Computed properties of Rb3LiO2 (Pn-3m)

This crystal was built from Li2O (Fm-3m) by replacing 75% of the Li by Na in an ordered pattern, then replacing Na by Rb.

Method
We optimised the atoms and lattice with plane-wave r2SCAN in VASP, keeping the symmetry. We then ran the hybrid HSE06 (VASP) on the result. For comparison we relaxed it with PBEsol (VASP).

Computing times, on virtual CPUs of a shared Intel Xeon server
Method | k-points | One run
r2SCAN (VASP) | 5×5×5 | 4.3 min on 2 CPUs
PBEsol (VASP) | 5×5×5 | 1.8 min on 1 CPU
r2SCAN+rVV10 (VASP) | 5×5×5 | 16 min on 1 CPU
HSE06 (VASP) | 3×3×3 | 4.8 min on 6 CPUs
One run is the wall time to compute the 12-atom cell from scratch, at fixed geometry with those k-points, plus any analysis of its bands, orbitals and charges, which differs between methods.

A machine-learned potential finds that this structure, once disturbed, distorts and gains at least 245 meV per atom.

Structure
The crystal is cubic (Pn-3m). Its primitive cell in JSON:
{"lattice_angstrom": [[0.0, -6.4961, 0.0], [0.0, 0.0, 6.4961], [-6.4961, 0.0, 0.0]], "species": ["Rb", "Rb", "Rb", "Rb", "Rb", "Rb", "Li", "Li", "O", "O", "O", "O"], "fractional": [[0.25, 0.75, 0.25], [0.25, 0.25, 0.75], [0.75, 0.75, 0.75], [0.75, 0.25, 0.75], [0.75, 0.75, 0.25], [0.25, 0.25, 0.25], [0.75, 0.25, 0.25], [0.25, 0.75, 0.75], [0.0, 0.0, 0.0], [0.0, 0.5, 0.5], [0.5, 0.0, 0.5], [0.5, 0.5, 0.0]]}

Properties
Property | Method and value
Band gap (eV) | r2SCAN gives 1.48, HSE06 gives 2.31, PBEsol gives 1.07
Formation energy (eV/atom) | r2SCAN gives −0.997, PBEsol gives −0.921
Volume per atom (Å³) | r2SCAN gives 22.84, PBEsol gives 22.26
Harmonic-mean electron mass (m_e) | r2SCAN gives 0.427, PBEsol gives 0.380

In r2SCAN the gap is direct; the valence edge is mainly O p.

Stability
At 0 K, the machine-learned potential MACE-MPA-0 finds it unstable against strain.